Trigonal AgAlNCl from first principles

The starting structure is that of ZnO (F-43m), with Zn replaced by equal parts of Ag and Al and O replaced by equal parts of N and Cl in one ordered arrangement.

The geometry is from PBE+D3(BJ) (VASP, 520 eV cutoff) under symmetry constraints.

Computing times, on virtual CPUs of a shared server
Method | k-points | One run
PBE+D3(BJ) (VASP) | 12×12×12 | 2.4 min on 1 CPU
r2SCAN+D4 (VASP) | 12×12×12 | 4.3 min on 2 CPUs
One run is the wall time to compute the 4-atom cell from scratch, at fixed geometry with those k-points, plus any analysis of its bands, orbitals and charges, which differs between methods.

A machine-learned potential finds that this structure, once disturbed, distorts and gains at least 397 meV per atom. The density of states is a broadened average over interpolated bands, and can be 20% or more from the value at the Fermi level itself. The Fermi velocity is from interpolated bands, which at times puts it 10 to 20% too low.

{"space_group": "R3m (No. 160, hexagonal axes)", "abc_angstrom": [3.804, 3.804, 18.545], "angles": [90, 90, 120], "sites": [["N", "3a", 0, 0, 0.6257], ["Al", "3a", 0, 0, 0.5305], ["Cl", "3a", 0, 0, 0.1293], ["Ag", "3a", 0, 0, 0.9644]]}

Formation energy (eV/atom): PBE+D3(BJ) gives 0.180
Volume per atom (Å³): PBE+D3(BJ) gives 19.37
Density of states at E_F (states/eV per atom): PBE+D3(BJ) gives 0.43
Mean Fermi velocity (10⁵ m/s): PBE+D3(BJ) gives 2.3

It has no band gap in PBE+D3(BJ). With 16×16×16 k-points in place of 12×12×12, PBE+D3(BJ) gives a mean Fermi velocity of 2.5 × 10⁵ m/s. Local-orbital vdW-DF-cx in the program SIESTA disagrees on the formation energy, giving 0.026 eV/atom.

In PBE+D3(BJ) it is unstable against its elements.